Relaxed structures: AlBN2

In AlBN2, every Al atom was replaced by Sc, In or Sb. Each began in the structure of AlBN2, and the atoms and the lattice relaxed within its symmetry.

AlBN2 (Amm2), unstable to distortion according to a learned potential, relaxed in rev-vdW-DF2 (VASP):
{"group": "Amm2", "cell": {"a": 11.591, "b": 5.976, "c": 4.767}, "sites": [["Al", "4c", 0.2368, 0, 0.4939], ["Al", "4c", 0.3697, 0, 0.9964], ["B", "2a", 0, 0, 0.481], ["B", "2b", 0.5, 0, 0.5076], ["B", "4c", 0.1057, 0, 0.9941], ["N", "2a", 0, 0, 0.8132], ["N", "2b", 0.5, 0, 0.8045], ["N", "4c", 0.1031, 0, 0.3052], ["N", "4c", 0.2225, 0, 0.8706], ["N", "4c", 0.3853, 0, 0.3699]]}

ScBN2 (Amm2), unstable to distortion according to a learned potential, relaxed in rev-vdW-DF2 (VASP):
{"group": "Amm2", "cell": {"a": 13.732, "b": 5.003, "c": 4.566}, "sites": [["B", "2a", 0, 0, 0.4892], ["B", "2b", 0.5, 0, 0.5101], ["B", "4c", 0.093, 0, 0.9983], ["N", "2a", 0, 0, 0.8174], ["N", "2b", 0.5, 0, 0.818], ["N", "4c", 0.0865, 0, 0.3133], ["N", "4c", 0.2045, 0, 0.9126], ["N", "4c", 0.3872, 0, 0.4094], ["Sc", "4c", 0.2225, 0, 0.4398], ["Sc", "4c", 0.3674, 0, 0.9424]]}

InBN2 (Amm2), unstable to distortion according to a learned potential, relaxed in rev-vdW-DF2 (VASP):
{"group": "Amm2", "cell": {"a": 12.701, "b": 5.944, "c": 5.037}, "sites": [["B", "2a", 0, 0, 0.4686], ["B", "2b", 0.5, 0, 0.5106], ["B", "4c", 0.0961, 0, 0.9934], ["In", "4c", 0.2288, 0, 0.4853], ["In", "4c", 0.3665, 0, 0.9902], ["N", "2a", 0, 0, 0.8106], ["N", "2b", 0.5, 0, 0.7878], ["N", "4c", 0.0902, 0, 0.291], ["N", "4c", 0.2055, 0, 0.8927], ["N", "4c", 0.3922, 0, 0.3918]]}

SbBN2 (Amm2), unstable to distortion according to a learned potential, relaxed in rev-vdW-DF2 (VASP):
{"group": "Amm2", "cell": {"a": 16.748, "b": 5.26, "c": 4.619}, "sites": [["B", "2a", 0, 0, 0.4944], ["B", "2b", 0.5, 0, 0.5043], ["B", "4c", 0.0735, 0, 0.9954], ["N", "2a", 0, 0, 0.8198], ["N", "2b", 0.5, 0, 0.8149], ["N", "4c", 0.0713, 0, 0.3141], ["N", "4c", 0.1563, 0, 0.8895], ["N", "4c", 0.4178, 0, 0.3914], ["Sb", "4c", 0.1874, 0, 0.4598], ["Sb", "4c", 0.3856, 0, 0.9664]]}

ScBN2 (Amm2), held on the lattice of AlBN2, relaxed in rev-vdW-DF2 (VASP):
{"group": "Amm2", "cell": {"a": 11.591, "b": 5.976, "c": 4.767}, "sites": [["B", "2a", 0, 0, 0.4664], ["B", "2b", 0.5, 0, 0.5143], ["B", "4c", 0.0953, 0, 0.979], ["N", "2a", 0, 0, 0.7827], ["N", "2b", 0.5, 0, 0.7997], ["N", "4c", 0.0917, 0, 0.2757], ["N", "4c", 0.2106, 0, 0.8966], ["N", "4c", 0.387, 0, 0.4042], ["Sc", "4c", 0.2249, 0, 0.4923], ["Sc", "4c", 0.3682, 0, 0.0038]]}
